Crystal record: BaSrSe2O8 (P-3m1)

This crystal was built from BaSrS2O8 (P-3m1) by replacing S by Se.

The geometry is from r2SCAN (VASP, 520 eV cutoff) under symmetry constraints. Values from the hybrid HSE06 (VASP) and PBEsol (VASP) follow a separate relaxation.

Computing times, on virtual CPUs of a shared Intel Xeon server
Method | k-points | One run
r2SCAN (VASP) | 5×5×3 | not given
PBEsol (VASP) | 5×5×3 | not given
SCAN (GPAW) | 5×5×3 | 11 min on 2 CPUs
LMBJ (VASP) | 5×5×3 | not given
DD-r2SCANH (VASP) | 3×3×2 | not given
HSE06 (VASP) | 3×3×2 | not given
One run is the wall time to compute the 12-atom cell from scratch, at fixed geometry with those k-points, plus any analysis of its bands, orbitals and charges, which differs between methods. One run of DD-r2SCANH (VASP) leaves out the run for its permittivity. Semilocal runs correct the energies, forces and stresses of HSE06 (VASP) for a coarse k-mesh, and a single run's time leaves them out.

The HSE06 k-mesh is coarse, which can put its gap about 0.05 eV off.

The crystal is trigonal (P-3m1). Its primitive cell in extended XYZ format, in Å:
12
Lattice="5.6716 0 0 -2.8358 4.9118 0 0 0 8.0499" pbc="T T T"
O 0 3.275 0.052
O 2.836 1.637 7.998
O -1.349 4.053 2.246
O 4.185 0.858 5.803
O 0 1.717 2.246
O 2.836 3.195 5.803
O 1.349 4.053 2.246
O 1.487 0.858 5.803
Se 0 3.275 1.697
Se 2.836 1.637 6.353
Sr 0 0 4.025
Ba 0 0 0

Ba has 6 O at 2.83 Å; Sr has 6 O at 2.47 Å; Se has 4 O at 1.65 Å.

At 0 K, PBEsol finds it unstable, with imaginary vibration at the zone centre (down to 47i cm⁻¹).

Property | r2SCAN | HSE06 | PBEsol
Band gap (eV) | 4.57 | 6.02 | 3.67
Formation energy (eV/atom) | −1.829 | −1.743 | −1.734
Volume per atom (Å³) | 18.69 | 18.81 | 18.48
Bulk modulus (GPa) | 49 | n/a | 48
Harmonic-mean electron mass (m_e) | 0.537 | 0.499 | 0.535
Shear modulus (GPa) | 17 | n/a | 16

In r2SCAN the gap is direct; the valence edge is mainly O p; the conduction edge is mainly O p, Se s and O s. The hybrid DD-r2SCANH in the program VASP disagrees on the band gap, giving 8.27 eV.